Relaxed structures: CsH2N

In CsH2N, a fraction x of the Cs atoms was replaced by K. Every composition used one cell of 12 atoms with 3 of these sites, and the atoms and the lattice relaxed.

CsH2N (Cm), relaxed in HISS+SOC:
{"group": "Cm", "cell": {"a": 7.541, "b": 4.959, "c": 4.303, "beta": 108.62}, "sites": [["Cs", "2a", 0.4977, 0.5, 0.0069], ["H", "2a", 0.1383, 0.5, 0.4308], ["H", "2a", 0.4496, 0, 0.5198], ["N", "2a", 0.0908, 0.5, 0.6263]]}

Cs2KH6N3 (Cm), relaxed in PBEsol:
{"group": "Cm", "cell": {"a": 12.358, "b": 4.778, "c": 7.086, "beta": 108.18}, "sites": [["Cs", "2a", 0.1666, 0.5, 0.6638], ["Cs", "2a", 0.328, 0, 0.3334], ["H", "2a", 0.0781, 0, 0.3962], ["H", "2a", 0.1091, 0.5, 0.1807], ["H", "2a", 0.2177, 0.5, 0.0996], ["H", "2a", 0.32, 0, 0.8876], ["H", "2a", 0.4308, 0, 0.8141], ["H", "2a", 0.4861, 0.5, 0.5145], ["K", "2a", 0.4927, 0.5, 0.9932], ["N", "2a", 0.1297, 0.5, 0.0497], ["N", "2a", 0.3426, 0, 0.7588], ["N", "2a", 0.4912, 0.5, 0.3715]]}

Cs2KH6N3 (Cm), relaxed in r2SCAN:
{"group": "Cm", "cell": {"a": 12.612, "b": 4.791, "c": 7.178, "beta": 108.35}, "sites": [["Cs", "2a", 0.165, 0.5, 0.6642], ["Cs", "2a", 0.3254, 0, 0.3332], ["H", "2a", 0.0751, 0, 0.3928], ["H", "2a", 0.1126, 0.5, 0.1826], ["H", "2a", 0.2164, 0.5, 0.0997], ["H", "2a", 0.3259, 0, 0.8924], ["H", "2a", 0.4282, 0, 0.8074], ["H", "2a", 0.4876, 0.5, 0.5118], ["K", "2a", 0.4918, 0.5, 0.9936], ["N", "2a", 0.131, 0.5, 0.0531], ["N", "2a", 0.3426, 0, 0.7615], ["N", "2a", 0.4909, 0.5, 0.3708]]}

Cs2KH6N3 (Cm), relaxed in HISS+SOC:
{"group": "Cm", "cell": {"a": 12.857, "b": 4.773, "c": 7.163, "beta": 109.33}, "sites": [["Cs", "2a", 0.1678, 0.5, 0.6664], ["Cs", "2a", 0.3296, 0, 0.3328], ["H", "2a", 0.0738, 0, 0.3974], ["H", "2a", 0.1113, 0.5, 0.1793], ["H", "2a", 0.2141, 0.5, 0.1027], ["H", "2a", 0.3256, 0, 0.8884], ["H", "2a", 0.4248, 0, 0.8032], ["H", "2a", 0.4878, 0.5, 0.5131], ["K", "2a", 0.4944, 0.5, 0.995], ["N", "2a", 0.1306, 0.5, 0.0528], ["N", "2a", 0.3411, 0, 0.7583], ["N", "2a", 0.4915, 0.5, 0.3737]]}

CsK2H6N3 (Cm), relaxed in PBEsol:
{"group": "Cm", "cell": {"a": 11.902, "b": 4.66, "c": 6.876, "beta": 109.4}, "sites": [["Cs", "2a", 0.1642, 0.5, 0.6617], ["H", "2a", 0.0573, 0, 0.3988], ["H", "2a", 0.1218, 0.5, 0.2058], ["H", "2a", 0.2417, 0.5, 0.1425], ["H", "2a", 0.3282, 0, 0.8702], ["H", "2a", 0.44, 0, 0.7897], ["H", "2a", 0.4541, 0.5, 0.5025], ["K", "2a", 0.3262, 0, 0.3272], ["K", "2a", 0.4959, 0.5, 0.9921], ["N", "2a", 0.1497, 0.5, 0.0784], ["N", "2a", 0.3479, 0, 0.7344], ["N", "2a", 0.4656, 0.5, 0.3597]]}

CsK2H6N3 (Cm), relaxed in r2SCAN:
{"group": "Cm", "cell": {"a": 12.268, "b": 4.646, "c": 6.925, "beta": 109.94}, "sites": [["Cs", "2a", 0.1641, 0.5, 0.6645], ["H", "2a", 0.0534, 0, 0.3955], ["H", "2a", 0.1246, 0.5, 0.2111], ["H", "2a", 0.2382, 0.5, 0.1462], ["H", "2a", 0.3377, 0, 0.8756], ["H", "2a", 0.4359, 0, 0.7745], ["H", "2a", 0.4565, 0.5, 0.5013], ["K", "2a", 0.3245, 0, 0.3257], ["K", "2a", 0.4953, 0.5, 0.9912], ["N", "2a", 0.1496, 0.5, 0.0843], ["N", "2a", 0.3474, 0, 0.7341], ["N", "2a", 0.4653, 0.5, 0.3592]]}

KH2N (Cm), relaxed in PBEsol:
{"group": "Cm", "cell": {"a": 6.721, "b": 4.562, "c": 3.667, "beta": 107.26}, "sites": [["H", "2a", 0.1355, 0.5, 0.3814], ["H", "2a", 0.4371, 0, 0.5445], ["K", "2a", 0.0055, 0, 0.0224], ["N", "2a", 0.0984, 0.5, 0.6356]]}

KH2N (Cm), relaxed in r2SCAN:
{"group": "Cm", "cell": {"a": 6.823, "b": 4.532, "c": 3.743, "beta": 108.65}, "sites": [["H", "2a", 0.1393, 0.5, 0.3974], ["H", "2a", 0.4375, 0, 0.5257], ["K", "2a", 0.0041, 0, 0.0261], ["N", "2a", 0.0957, 0.5, 0.6348]]}

KH2N (Cm), relaxed in HISS+SOC:
{"group": "Cm", "cell": {"a": 6.886, "b": 4.524, "c": 3.759, "beta": 108.92}, "sites": [["H", "2a", 0.0599, 0.5, 0.4682], ["H", "2a", 0.3632, 0, 0.6015], ["K", "2a", 0.4962, 0.5, 0.9808], ["N", "2a", 0.4042, 0, 0.3657]]}
